Relaxed structures: ZrTiN2

The amount of Pb in ZrTiN2 was varied, by putting it in place of one Zr atom in cells of 28 and 16 atoms. In each cell the atoms and the lattice relaxed.

Pb substituting for Zr in ZrTiN2 (R-3m), 14.3% Pb, relaxed in LDA (Quantum ESPRESSO):
{"group": "R-3", "cell": {"a": 8.229, "c": 15.272}, "sites": [["N", "6c", 0, 0, 0.2414], ["N", "18f", 0.0456, 0.2372, 0.422], ["N", "18f", 0.0511, 0.257, 0.9064], ["Pb", "3a", 0, 0, 0], ["Ti", "3b", 0, 0, 0.5], ["Ti", "18f", 0.061, 0.2422, 0.168], ["Zr", "18f", 0.0485, 0.2344, 0.6684]]}

Pb substituting for Zr in ZrTiN2 (R-3m), 25% Pb, relaxed in LDA (Quantum ESPRESSO):
{"group": "R-3m", "cell": {"a": 6.239, "c": 15.51}, "sites": [["N", "6c", 0, 0, 0.2558], ["N", "18h", 0.018, 0.509, 0.7396], ["Pb", "3b", 0, 0, 0.5], ["Ti", "3a", 0, 0, 0], ["Ti", "9e", 0, 0.5, 0], ["Zr", "9d", 0, 0.5, 0.5]]}
